Relaxed structures: Sb2S3

A uniaxial stress strained a sheet of Sb2S3 along a shortest lattice vector. Positive strain is tensile. The atoms and the rest of the lattice relaxed, so that the only stress is the imposed one.

A sheet of Sb2S3, relaxed in r2SCAN (VASP):
10
Lattice="3.8081 0 0 0 11.3634 0 0 0 17.7604" pbc="T T F"
S 2.856 2.165 6.492
Sb 0.952 0.452 7.203
S 0.952 5.066 7.321
S 2.856 9.99 8.314
Sb 2.856 3.827 8.415
Sb 0.952 7.537 9.345
S 0.952 1.373 9.446
S 2.856 6.298 10.44
Sb 2.856 10.911 10.557
S 0.952 9.198 11.269

A sheet of Sb2S3, -1.6% uniaxial strain along a shortest lattice vector, relaxed in r2SCAN (VASP):
10
Lattice="3.7451 0 0 0 11.4902 0 0 0 17.7604" pbc="T T F"
S 2.809 2.197 6.49
Sb 0.936 0.456 7.202
S 0.936 5.131 7.295
S 2.809 10.118 8.312
Sb 2.809 3.873 8.393
S 0.936 1.372 9.449
Sb 0.936 7.617 9.368
S 2.809 6.359 10.465
Sb 2.809 11.034 10.559
S 0.936 9.293 11.27

A sheet of Sb2S3, -1.6% uniaxial strain along a shortest lattice vector, relaxed in PBEsol (VASP):
10
Lattice="3.7478 0 0 0 10.8233 0 0 0 17.7604" pbc="T T F"
S 2.811 2.088 6.396
Sb 0.937 0.424 7.172
S 0.937 4.945 7.3
Sb 2.811 3.676 8.437
S 2.811 9.411 8.362
Sb 0.937 7.148 9.323
S 0.937 1.412 9.398
S 2.811 5.878 10.46
Sb 2.811 10.399 10.589
S 0.937 8.735 11.364

A sheet of Sb2S3, -0.8% uniaxial strain along a shortest lattice vector, relaxed in r2SCAN (VASP):
10
Lattice="3.7756 0 0 0 11.4283 0 0 0 17.7604" pbc="T T F"
S 2.832 2.182 6.492
Sb 0.944 0.455 7.203
S 0.944 5.1 7.308
S 2.832 10.055 8.313
Sb 2.832 3.851 8.405
S 0.944 1.373 9.448
Sb 0.944 7.578 9.356
S 2.832 6.329 10.452
Sb 2.832 10.974 10.558
S 0.944 9.246 11.269

A sheet of Sb2S3, -0.8% uniaxial strain along a shortest lattice vector, relaxed in PBEsol (VASP):
10
Lattice="3.7782 0 0 0 10.7821 0 0 0 17.7604" pbc="T T F"
S 2.834 2.075 6.399
Sb 0.945 0.423 7.175
S 0.945 4.918 7.31
Sb 2.834 3.66 8.445
S 2.834 9.371 8.359
Sb 0.945 7.122 9.315
S 0.945 1.411 9.401
S 2.834 5.864 10.451
Sb 2.834 10.359 10.586
S 0.945 8.707 11.361

A sheet of Sb2S3, +0.8% uniaxial strain along a shortest lattice vector, relaxed in r2SCAN (VASP):
10
Lattice="3.8365 0 0 0 11.3074 0 0 0 17.7604" pbc="T T F"
S 2.877 2.151 6.493
Sb 0.959 0.451 7.205
S 0.959 5.036 7.333
S 2.877 9.933 8.314
Sb 2.877 3.806 8.426
Sb 0.959 7.501 9.334
S 0.959 1.374 9.446
S 2.877 6.271 10.427
Sb 2.877 10.856 10.556
S 0.959 9.156 11.267

A sheet of Sb2S3, +0.8% uniaxial strain along a shortest lattice vector, relaxed in PBEsol (VASP):
10
Lattice="3.8392 0 0 0 10.6953 0 0 0 17.7604" pbc="T T F"
S 2.879 2.044 6.403
Sb 0.96 0.418 7.18
S 0.96 4.865 7.327
S 2.879 9.285 8.355
Sb 2.879 3.626 8.456
Sb 0.96 7.069 9.305
S 0.96 1.41 9.405
S 2.879 5.83 10.434
Sb 2.879 10.277 10.58
S 0.96 8.651 11.357

A sheet of Sb2S3, +1.6% uniaxial strain along a shortest lattice vector, relaxed in r2SCAN (VASP):
10
Lattice="3.8669 0 0 0 11.2533 0 0 0 17.7604" pbc="T T F"
S 2.9 2.138 6.496
Sb 0.967 0.451 7.207
S 0.967 5.007 7.347
S 2.9 9.879 8.314
Sb 2.9 3.787 8.438
Sb 0.967 7.467 9.322
S 0.967 1.374 9.447
S 2.9 6.247 10.413
Sb 2.9 10.803 10.554
S 0.967 9.116 11.264

A sheet of Sb2S3, +1.6% uniaxial strain along a shortest lattice vector, relaxed in PBEsol (VASP):
10
Lattice="3.8696 0 0 0 10.6541 0 0 0 17.7604" pbc="T T F"
S 2.902 2.03 6.406
Sb 0.967 0.416 7.184
S 0.967 4.839 7.336
S 2.902 9.245 8.352
Sb 2.902 3.61 8.462
Sb 0.967 7.044 9.299
S 0.967 1.409 9.408
S 2.902 5.815 10.425
Sb 2.902 10.238 10.577
S 0.967 8.624 11.354

A sheet of Sb2S3, +1.6% uniaxial strain along a shortest lattice vector, other dimensions held, relaxed in r2SCAN (VASP):
10
Lattice="3.8669 0 0 0 11.3588 0 0 0 17.7604" pbc="T T F"
S 2.9 2.168 6.524
Sb 0.967 0.469 7.217
S 0.967 5.035 7.368
S 2.9 9.99 8.295
Sb 2.9 3.818 8.46
Sb 0.967 7.541 9.301
S 0.967 1.369 9.465
S 2.9 6.324 10.392
Sb 2.9 10.89 10.544
S 0.967 9.191 11.236

A sheet of Sb2S3, +1.6% uniaxial strain along a shortest lattice vector, other dimensions held, relaxed in PBEsol (VASP):
10
Lattice="3.8696 0 0 0 10.736 0 0 0 17.7604" pbc="T T F"
S 2.902 2.054 6.429
Sb 0.967 0.43 7.192
S 0.967 4.855 7.351
S 2.902 9.329 8.339
Sb 2.902 3.633 8.481
Sb 0.967 7.103 9.28
S 0.967 1.407 9.421
S 2.902 5.881 10.409
Sb 2.902 10.306 10.569
S 0.967 8.682 11.331
